Relaxed structures: Mg4Ta2Pd3Pt3

In Mg4Ta2Pd3Pt3, every Pt atom was replaced by Ni or Ir. Each began in the structure of Mg4Ta2Pd3Pt3, and the atoms and the lattice relaxed within its symmetry.

Mg4Ta2Pd3Pt3 (P4/mmm), relaxed in r2SCAN (our DFT code):
{"group": "P4/mmm", "cell": {"a": 4.149, "c": 10.973}, "sites": [["Mg", "4i", 0, 0.5, 0.3396], ["Pd", "1d", 0.5, 0.5, 0.5], ["Pd", "2h", 0.5, 0.5, 0.1763], ["Pt", "1b", 0, 0, 0.5], ["Pt", "2g", 0, 0, 0.1679], ["Ta", "2f", 0, 0.5, 0]]}

Mg4Ta2Pd3Pt3 (P4/mmm), relaxed in PBEsol (our DFT code):
{"group": "P4/mmm", "cell": {"a": 4.115, "c": 11.031}, "sites": [["Mg", "4i", 0, 0.5, 0.3391], ["Pd", "1d", 0.5, 0.5, 0.5], ["Pd", "2h", 0.5, 0.5, 0.1742], ["Pt", "1b", 0, 0, 0.5], ["Pt", "2g", 0, 0, 0.1666], ["Ta", "2f", 0, 0.5, 0]]}

Mg4Ta2Pd3Pt3 (P4/mmm), relaxed in rev-vdW-DF2 (VASP):
{"group": "P4/mmm", "cell": {"a": 4.155, "c": 10.993}, "sites": [["Mg", "4i", 0, 0.5, 0.3393], ["Pd", "1d", 0.5, 0.5, 0.5], ["Pd", "2h", 0.5, 0.5, 0.1757], ["Pt", "1b", 0, 0, 0.5], ["Pt", "2g", 0, 0, 0.1681], ["Ta", "2f", 0, 0.5, 0]]}

Mg4Ta2Pd3Pt3 (P4/mmm), relaxed in optPBE-vdW (VASP):
{"group": "P4/mmm", "cell": {"a": 4.2, "c": 11.028}, "sites": [["Mg", "4i", 0, 0.5, 0.3394], ["Pd", "1d", 0.5, 0.5, 0.5], ["Pd", "2h", 0.5, 0.5, 0.1765], ["Pt", "1b", 0, 0, 0.5], ["Pt", "2g", 0, 0, 0.1682], ["Ta", "2f", 0, 0.5, 0]]}

Mg4Ta2Pd3Pt3 (P4/mmm), relaxed in r2SCAN+rVV10 (our DFT code):
{"group": "P4/mmm", "cell": {"a": 4.132, "c": 10.943}, "sites": [["Mg", "4i", 0, 0.5, 0.3396], ["Pd", "1d", 0.5, 0.5, 0.5], ["Pd", "2h", 0.5, 0.5, 0.1765], ["Pt", "1b", 0, 0, 0.5], ["Pt", "2g", 0, 0, 0.1685], ["Ta", "2f", 0, 0.5, 0]]}

Mg4Ta2Pd3Pt3 (P4/mmm), relaxed in HSE12s (our DFT code):
{"group": "P4/mmm", "cell": {"a": 4.143, "c": 10.962}, "sites": [["Mg", "4i", 0, 0.5, 0.3391], ["Pd", "1d", 0.5, 0.5, 0.5], ["Pd", "2h", 0.5, 0.5, 0.1774], ["Pt", "1b", 0, 0, 0.5], ["Pt", "2g", 0, 0, 0.1678], ["Ta", "2f", 0, 0.5, 0]]}

Mg4Ta2Pd3Pt3 (P4/mmm), relaxed in HSE06 (our DFT code):
{"group": "P4/mmm", "cell": {"a": 4.143, "c": 11.0}, "sites": [["Mg", "4i", 0, 0.5, 0.3392], ["Pd", "1d", 0.5, 0.5, 0.5], ["Pd", "2h", 0.5, 0.5, 0.1767], ["Pt", "1b", 0, 0, 0.5], ["Pt", "2g", 0, 0, 0.1676], ["Ta", "2f", 0, 0.5, 0]]}

Mg4Ta2Pd3Pt3 (P4/mmm), relaxed in vdW-DF-C09 (SIESTA):
{"group": "P4/mmm", "cell": {"a": 4.147, "c": 10.915}, "sites": [["Mg", "4i", 0, 0.5, 0.3389], ["Pd", "1d", 0.5, 0.5, 0.5], ["Pd", "2h", 0.5, 0.5, 0.1745], ["Pt", "1b", 0, 0, 0.5], ["Pt", "2g", 0, 0, 0.1679], ["Ta", "2f", 0, 0.5, 0]]}

Mg4Ta2Ni3Pd3 (P4/mmm), relaxed in PBEsol (our DFT code):
{"group": "P4/mmm", "cell": {"a": 4.051, "c": 10.733}, "sites": [["Mg", "4i", 0, 0.5, 0.3376], ["Ni", "1b", 0, 0, 0.5], ["Ni", "2g", 0, 0, 0.1612], ["Pd", "1d", 0.5, 0.5, 0.5], ["Pd", "2h", 0.5, 0.5, 0.1757], ["Ta", "2f", 0, 0.5, 0]]}

Mg4Ta2Ni3Pd3 (P4/mmm), relaxed in rev-vdW-DF2 (VASP):
{"group": "P4/mmm", "cell": {"a": 4.082, "c": 10.747}, "sites": [["Mg", "4i", 0, 0.5, 0.3378], ["Ni", "1b", 0, 0, 0.5], ["Ni", "2g", 0, 0, 0.1625], ["Pd", "1d", 0.5, 0.5, 0.5], ["Pd", "2h", 0.5, 0.5, 0.1769], ["Ta", "2f", 0, 0.5, 0]]}

Mg4Ta2Ni3Pd3 (P4/mmm), relaxed in r2SCAN+rVV10 (our DFT code):
{"group": "P4/mmm", "cell": {"a": 4.06, "c": 10.686}, "sites": [["Mg", "4i", 0, 0.5, 0.3381], ["Ni", "1b", 0, 0, 0.5], ["Ni", "2g", 0, 0, 0.1628], ["Pd", "1d", 0.5, 0.5, 0.5], ["Pd", "2h", 0.5, 0.5, 0.1776], ["Ta", "2f", 0, 0.5, 0]]}

Mg4Ta2Ni3Pd3 (P4/mmm), relaxed in HSE06 (our DFT code):
{"group": "P4/mmm", "cell": {"a": 4.071, "c": 10.743}, "sites": [["Mg", "4i", 0, 0.5, 0.3378], ["Ni", "1b", 0, 0, 0.5], ["Ni", "2g", 0, 0, 0.1634], ["Pd", "1d", 0.5, 0.5, 0.5], ["Pd", "2h", 0.5, 0.5, 0.1781], ["Ta", "2f", 0, 0.5, 0]]}

Mg4Ta2Pd3Ir3 (P4/mmm), relaxed in PBEsol (our DFT code):
{"group": "P4/mmm", "cell": {"a": 4.194, "c": 10.464}, "sites": [["Ir", "1b", 0, 0, 0.5], ["Ir", "2g", 0, 0, 0.1641], ["Mg", "4i", 0, 0.5, 0.3407], ["Pd", "1d", 0.5, 0.5, 0.5], ["Pd", "2h", 0.5, 0.5, 0.1747], ["Ta", "2f", 0, 0.5, 0]]}

Mg4Ta2Pd3Ir3 (P4/mmm), relaxed in rev-vdW-DF2 (VASP):
{"group": "P4/mmm", "cell": {"a": 4.233, "c": 10.436}, "sites": [["Ir", "1b", 0, 0, 0.5], ["Ir", "2g", 0, 0, 0.1651], ["Mg", "4i", 0, 0.5, 0.3411], ["Pd", "1d", 0.5, 0.5, 0.5], ["Pd", "2h", 0.5, 0.5, 0.1762], ["Ta", "2f", 0, 0.5, 0]]}

Mg4Ta2Pd3Ir3 (P4/mmm), relaxed in optPBE-vdW (VASP):
{"group": "P4/mmm", "cell": {"a": 4.278, "c": 10.466}, "sites": [["Ir", "1b", 0, 0, 0.5], ["Ir", "2g", 0, 0, 0.1645], ["Mg", "4i", 0, 0.5, 0.3415], ["Pd", "1d", 0.5, 0.5, 0.5], ["Pd", "2h", 0.5, 0.5, 0.1768], ["Ta", "2f", 0, 0.5, 0]]}

Mg4Ta2Pd3Ir3 (P4/mmm), relaxed in r2SCAN+rVV10 (our DFT code):
{"group": "P4/mmm", "cell": {"a": 4.235, "c": 10.252}, "sites": [["Ir", "1b", 0, 0, 0.5], ["Ir", "2g", 0, 0, 0.1655], ["Mg", "4i", 0, 0.5, 0.3419], ["Pd", "1d", 0.5, 0.5, 0.5], ["Pd", "2h", 0.5, 0.5, 0.1775], ["Ta", "2f", 0, 0.5, 0]]}

Mg4Ta2Pd3Ir3 (P4/mmm), relaxed in HSE12s (our DFT code):
{"group": "P4/mmm", "cell": {"a": 4.236, "c": 10.288}, "sites": [["Ir", "1b", 0, 0, 0.5], ["Ir", "2g", 0, 0, 0.164], ["Mg", "4i", 0, 0.5, 0.3423], ["Pd", "1d", 0.5, 0.5, 0.5], ["Pd", "2h", 0.5, 0.5, 0.1777], ["Ta", "2f", 0, 0.5, 0]]}

Mg4Ta2Pd3Ir3 (P4/mmm), relaxed in HSE06 (our DFT code):
{"group": "P4/mmm", "cell": {"a": 4.233, "c": 10.358}, "sites": [["Ir", "1b", 0, 0, 0.5], ["Ir", "2g", 0, 0, 0.164], ["Mg", "4i", 0, 0.5, 0.3421], ["Pd", "1d", 0.5, 0.5, 0.5], ["Pd", "2h", 0.5, 0.5, 0.1768], ["Ta", "2f", 0, 0.5, 0]]}

Mg4Ta2Pd3Ir3 (P4/mmm), relaxed in vdW-DF-C09 (SIESTA):
{"group": "P4/mmm", "cell": {"a": 4.24, "c": 10.281}, "sites": [["Ir", "1b", 0, 0, 0.5], ["Ir", "2g", 0, 0, 0.165], ["Mg", "4i", 0, 0.5, 0.3409], ["Pd", "1d", 0.5, 0.5, 0.5], ["Pd", "2h", 0.5, 0.5, 0.1753], ["Ta", "2f", 0, 0.5, 0]]}

Mg4Ta2Ni3Pd3 (P4/mmm), held on the lattice of Mg4Ta2Pd3Pt3, relaxed in r2SCAN (our DFT code):
{"group": "P4/mmm", "cell": {"a": 4.149, "c": 10.971}, "sites": [["Mg", "4i", 0, 0.5, 0.3368], ["Ni", "1b", 0, 0, 0.5], ["Ni", "2g", 0, 0, 0.1537], ["Pd", "1d", 0.5, 0.5, 0.5], ["Pd", "2h", 0.5, 0.5, 0.1737], ["Ta", "2f", 0, 0.5, 0]]}

Mg4Ta2Ni3Pd3 (P4/mmm), held on the lattice of Mg4Ta2Pd3Pt3, relaxed in PBEsol (our DFT code):
{"group": "P4/mmm", "cell": {"a": 4.115, "c": 11.031}, "sites": [["Mg", "4i", 0, 0.5, 0.3363], ["Ni", "1b", 0, 0, 0.5], ["Ni", "2g", 0, 0, 0.154], ["Pd", "1d", 0.5, 0.5, 0.5], ["Pd", "2h", 0.5, 0.5, 0.1716], ["Ta", "2f", 0, 0.5, 0]]}

Mg4Ta2Ni3Pd3 (P4/mmm), held on the lattice of Mg4Ta2Pd3Pt3, relaxed in rev-vdW-DF2 (VASP):
{"group": "P4/mmm", "cell": {"a": 4.155, "c": 10.991}, "sites": [["Mg", "4i", 0, 0.5, 0.3365], ["Ni", "1b", 0, 0, 0.5], ["Ni", "2g", 0, 0, 0.1553], ["Pd", "1d", 0.5, 0.5, 0.5], ["Pd", "2h", 0.5, 0.5, 0.1733], ["Ta", "2f", 0, 0.5, 0]]}

Mg4Ta2Ni3Pd3 (P4/mmm), held on the lattice of Mg4Ta2Pd3Pt3, relaxed in r2SCAN+rVV10 (our DFT code):
{"group": "P4/mmm", "cell": {"a": 4.132, "c": 10.943}, "sites": [["Mg", "4i", 0, 0.5, 0.3369], ["Ni", "1b", 0, 0, 0.5], ["Ni", "2g", 0, 0, 0.155], ["Pd", "1d", 0.5, 0.5, 0.5], ["Pd", "2h", 0.5, 0.5, 0.1739], ["Ta", "2f", 0, 0.5, 0]]}

Mg4Ta2Ni3Pd3 (P4/mmm), held on the lattice of Mg4Ta2Pd3Pt3, relaxed in HSE06 (our DFT code):
{"group": "P4/mmm", "cell": {"a": 4.143, "c": 11.0}, "sites": [["Mg", "4i", 0, 0.5, 0.3367], ["Ni", "1b", 0, 0, 0.5], ["Ni", "2g", 0, 0, 0.1554], ["Pd", "1d", 0.5, 0.5, 0.5], ["Pd", "2h", 0.5, 0.5, 0.1748], ["Ta", "2f", 0, 0.5, 0]]}
